Relaxed structures: In2AlGaAs4

A uniaxial stress strained In2AlGaAs4 along [100]. Positive strain is tensile. Indices refer to the conventional cell of the ordered crystal (Pm). The atoms and the rest of the lattice relaxed, so that the only stress is the imposed one.

In2AlGaAs4 (Pm), relaxed in PBEsol:
{"group": "Pm", "cell": {"a": 7.166, "b": 4.142, "c": 20.446, "beta": 90.0}, "sites": [["Al", "1b", 0.1624, 0.5, 0.8337], ["Al", "1b", 0.1639, 0.5, 0.5005], ["Al", "1b", 0.8365, 0.5, 0.6671], ["As", "1a", 0.3194, 0, 0.1304], ["As", "1a", 0.3199, 0, 0.7971], ["As", "1a", 0.3203, 0, 0.4636], ["As", "1a", 0.6796, 0, 0.6302], ["As", "1a", 0.6802, 0, 0.2968], ["As", "1a", 0.6802, 0, 0.9637], ["As", "1b", 0.1517, 0.5, 0.6209], ["As", "1b", 0.1524, 0.5, 0.2879], ["As", "1b", 0.1532, 0.5, 0.9542], ["As", "1b", 0.8469, 0.5, 0.1211], ["As", "1b", 0.8475, 0.5, 0.7874], ["As", "1b", 0.8484, 0.5, 0.4544], ["Ga", "1b", 0.1613, 0.5, 0.1674], ["Ga", "1b", 0.8376, 0.5, 0.3341], ["Ga", "1b", 0.8388, 0.5, 0.0007], ["In", "1a", 0.3287, 0, 0.6682], ["In", "1a", 0.3292, 0, 0.0017], ["In", "1a", 0.3296, 0, 0.3348], ["In", "1a", 0.6703, 0, 0.1681], ["In", "1a", 0.671, 0, 0.5013], ["In", "1a", 0.6711, 0, 0.8349]]}

In2AlGaAs4 (Pm), +0.5% uniaxial strain along [100], relaxed in PBEsol:
{"group": "Pm", "cell": {"a": 7.201, "b": 4.135, "c": 20.429, "beta": 90.01}, "sites": [["Al", "1b", 0.1627, 0.5, 0.8337], ["Al", "1b", 0.1641, 0.5, 0.5004], ["Al", "1b", 0.8362, 0.5, 0.667], ["As", "1a", 0.3203, 0, 0.1304], ["As", "1a", 0.3209, 0, 0.7971], ["As", "1a", 0.3213, 0, 0.4637], ["As", "1a", 0.6785, 0, 0.6303], ["As", "1a", 0.6792, 0, 0.2969], ["As", "1a", 0.6793, 0, 0.9637], ["As", "1b", 0.1507, 0.5, 0.6209], ["As", "1b", 0.1514, 0.5, 0.288], ["As", "1b", 0.1521, 0.5, 0.9543], ["As", "1b", 0.8478, 0.5, 0.1212], ["As", "1b", 0.8485, 0.5, 0.7875], ["As", "1b", 0.8494, 0.5, 0.4545], ["Ga", "1b", 0.1616, 0.5, 0.1674], ["Ga", "1b", 0.8373, 0.5, 0.3341], ["Ga", "1b", 0.8385, 0.5, 0.0006], ["In", "1a", 0.3286, 0, 0.6681], ["In", "1a", 0.3291, 0, 0.0015], ["In", "1a", 0.3295, 0, 0.3347], ["In", "1a", 0.6704, 0, 0.168], ["In", "1a", 0.6712, 0, 0.5012], ["In", "1a", 0.6713, 0, 0.8348]]}

In2AlGaAs4 (Pm), +1% uniaxial strain along [100], relaxed in PBEsol:
{"group": "Pm", "cell": {"a": 7.237, "b": 4.127, "c": 20.412, "beta": 90.01}, "sites": [["Al", "1b", 0.163, 0.5, 0.8336], ["Al", "1b", 0.1644, 0.5, 0.5004], ["Al", "1b", 0.836, 0.5, 0.667], ["As", "1a", 0.3212, 0, 0.1305], ["As", "1a", 0.322, 0, 0.7972], ["As", "1a", 0.3223, 0, 0.4637], ["As", "1a", 0.6775, 0, 0.6303], ["As", "1a", 0.6783, 0, 0.2969], ["As", "1a", 0.6784, 0, 0.9637], ["As", "1b", 0.1497, 0.5, 0.621], ["As", "1b", 0.1504, 0.5, 0.288], ["As", "1b", 0.1511, 0.5, 0.9543], ["As", "1b", 0.8488, 0.5, 0.1212], ["As", "1b", 0.8495, 0.5, 0.7876], ["As", "1b", 0.8503, 0.5, 0.4546], ["Ga", "1b", 0.1619, 0.5, 0.1674], ["Ga", "1b", 0.8371, 0.5, 0.3341], ["Ga", "1b", 0.8382, 0.5, 0.0006], ["In", "1a", 0.3284, 0, 0.668], ["In", "1a", 0.329, 0, 0.0014], ["In", "1a", 0.3294, 0, 0.3346], ["In", "1a", 0.6705, 0, 0.1679], ["In", "1a", 0.6713, 0, 0.5012], ["In", "1a", 0.6714, 0, 0.8347]]}

In2AlGaAs4 (Pm), +1.5% uniaxial strain along [100], relaxed in PBEsol:
{"group": "Pm", "cell": {"a": 7.273, "b": 4.121, "c": 20.394, "beta": 90.01}, "sites": [["Al", "1b", 0.1632, 0.5, 0.8336], ["Al", "1b", 0.1646, 0.5, 0.5004], ["Al", "1b", 0.8357, 0.5, 0.667], ["As", "1a", 0.3221, 0, 0.1305], ["As", "1a", 0.3229, 0, 0.7972], ["As", "1a", 0.3233, 0, 0.4638], ["As", "1a", 0.6765, 0, 0.6304], ["As", "1a", 0.6774, 0, 0.297], ["As", "1a", 0.6775, 0, 0.9638], ["As", "1b", 0.1488, 0.5, 0.6211], ["As", "1b", 0.1495, 0.5, 0.2881], ["As", "1b", 0.1501, 0.5, 0.9544], ["As", "1b", 0.8497, 0.5, 0.1213], ["As", "1b", 0.8505, 0.5, 0.7876], ["As", "1b", 0.8512, 0.5, 0.4547], ["Ga", "1b", 0.1621, 0.5, 0.1673], ["Ga", "1b", 0.8368, 0.5, 0.334], ["Ga", "1b", 0.8379, 0.5, 0.0006], ["In", "1a", 0.3282, 0, 0.6679], ["In", "1a", 0.3288, 0, 0.0013], ["In", "1a", 0.3293, 0, 0.3345], ["In", "1a", 0.6706, 0, 0.1678], ["In", "1a", 0.6714, 0, 0.5011], ["In", "1a", 0.6716, 0, 0.8346]]}

In2AlGaAs4 (Pm), +1.5% uniaxial strain along [100], other dimensions held, relaxed in PBEsol:
{"group": "Pm", "cell": {"a": 7.273, "b": 4.142, "c": 20.447, "beta": 90.0}, "sites": [["Al", "1b", 0.1629, 0.5, 0.8336], ["Al", "1b", 0.1643, 0.5, 0.5004], ["Al", "1b", 0.836, 0.5, 0.667], ["As", "1a", 0.3214, 0, 0.1305], ["As", "1a", 0.322, 0, 0.7972], ["As", "1a", 0.3224, 0, 0.4638], ["As", "1a", 0.6775, 0, 0.6304], ["As", "1a", 0.6782, 0, 0.297], ["As", "1a", 0.6783, 0, 0.9637], ["As", "1b", 0.1497, 0.5, 0.6211], ["As", "1b", 0.1504, 0.5, 0.2881], ["As", "1b", 0.151, 0.5, 0.9544], ["As", "1b", 0.8489, 0.5, 0.1213], ["As", "1b", 0.8496, 0.5, 0.7877], ["As", "1b", 0.8503, 0.5, 0.4548], ["Ga", "1b", 0.1619, 0.5, 0.1673], ["Ga", "1b", 0.8371, 0.5, 0.3341], ["Ga", "1b", 0.8382, 0.5, 0.0006], ["In", "1a", 0.3285, 0, 0.6679], ["In", "1a", 0.329, 0, 0.0013], ["In", "1a", 0.3294, 0, 0.3345], ["In", "1a", 0.6705, 0, 0.1678], ["In", "1a", 0.6712, 0, 0.5011], ["In", "1a", 0.6714, 0, 0.8345]]}
